Relaxed structures: SiH

In SiH, every Si atom was replaced by Ge or Sn. Each began in the structure of SiH, and the atoms and the lattice relaxed within its symmetry.

SiH (R-3m), relaxed in LDA (GPAW):
{"group": "R-3m", "cell": {"a": 3.861, "c": 13.522}, "sites": [["H", "6c", 0, 0, 0.1963], ["Si", "6c", 0, 0, 0.3074]]}

GeH (R-3m), relaxed in LDA (GPAW) (doubtful: it relaxed to a cell whose proportions differ from the given one's by over 8%):
{"group": "R-3m", "cell": {"a": 4.049, "c": 11.947}, "sites": [["Ge", "6c", 0, 0, 0.3048], ["H", "6c", 0, 0, 0.1745]]}

SnH (R-3m), relaxed in LDA (GPAW):
{"group": "R-3m", "cell": {"a": 4.672, "c": 11.307}, "sites": [["H", "6c", 0, 0, 0.3529], ["Sn", "6c", 0, 0, 0.199]]}

GeH (R-3m), held on the lattice of SiH, relaxed in LDA (GPAW):
{"group": "R-3m", "cell": {"a": 3.861, "c": 13.526}, "sites": [["Ge", "6c", 0, 0, 0.3048], ["H", "6c", 0, 0, 0.1903]]}
